Tetragonal Y3Ta2N5O2 from first principles

This crystal was derived from La3Ta2N5O2 (I4/mmm) by replacing La by Y.

We optimised the atoms and lattice with plane-wave r2SCAN in VASP, keeping the symmetry. We then ran the hybrid HSE06 (VASP) on the result. For comparison we relaxed it with PBEsol (VASP) and the machine-learned potential MACE-MPA-0.

Computing times, on virtual CPUs of a shared AMD EPYC server
Method | k-points | One run
r2SCAN (VASP) | 8×8×8 | 3.1 min on 6 CPUs
PBEsol (VASP) | 8×8×8 | 2.8 min on 4 CPUs
SCAN (VASP) | 8×8×8 | 5.6 min on 4 CPUs
HSE06 (VASP) | 4×4×4 | 30 min on 16 CPUs
MACE-MPA-0 | n/a | under 1 s on 1 CPU
One run is the wall time to compute the 12-atom cell from scratch, at fixed geometry with those k-points, plus any analysis of its bands, orbitals and charges, which differs between methods. Semilocal runs correct the energies, forces and stresses of HSE06 (VASP) for a coarse k-mesh, and a single run's time leaves them out.

A machine-learned potential finds that this structure, once disturbed, distorts and gains at least 166 meV per atom. The HSE06 k-mesh is coarse, which can put its gap about 0.05 eV off.

data_Y3Ta2N5O2
_symmetry_space_group_name_H-M 'I4/mmm'
_symmetry_Int_Tables_number 139
_cell_length_a 4.02
_cell_length_b 4.02
_cell_length_c 19.739
_cell_angle_alpha 90
_cell_angle_beta 90
_cell_angle_gamma 90
loop_
_atom_site_label
_atom_site_fract_x
_atom_site_fract_y
_atom_site_fract_z
N1 0 0 0.5
N2 0 0.5 0.1087
O1 0 0 0.2898
Y1 0 0 0
Y2 0 0 0.1814
Ta1 0 0 0.3999

Ta has 5 N at 1.98 to 2.02 and 1 O at 2.17 Å.

At 0 K, MACE-MPA-0 finds it unstable, with imaginary vibration at the zone centre (down to 146i cm⁻¹).

Property | Method and value
Band gap (eV) | r2SCAN gives 0.77, HSE06 gives 1.26, PBEsol gives 0.32
Formation energy (eV/atom) | r2SCAN gives −2.078, PBEsol gives −1.921, MACE-MPA-0 gives −1.886
Volume per atom (Å³) | r2SCAN gives 13.29, PBEsol gives 13.12, MACE-MPA-0 gives 13.51
Harmonic-mean electron mass (m_e) | r2SCAN gives 0.171, PBEsol gives 0.107
Harmonic-mean hole mass (m_e) | PBEsol gives 0.16

In r2SCAN the gap is nearly direct; the valence edge is mainly N p; the conduction edge is mainly Ta d and Y d.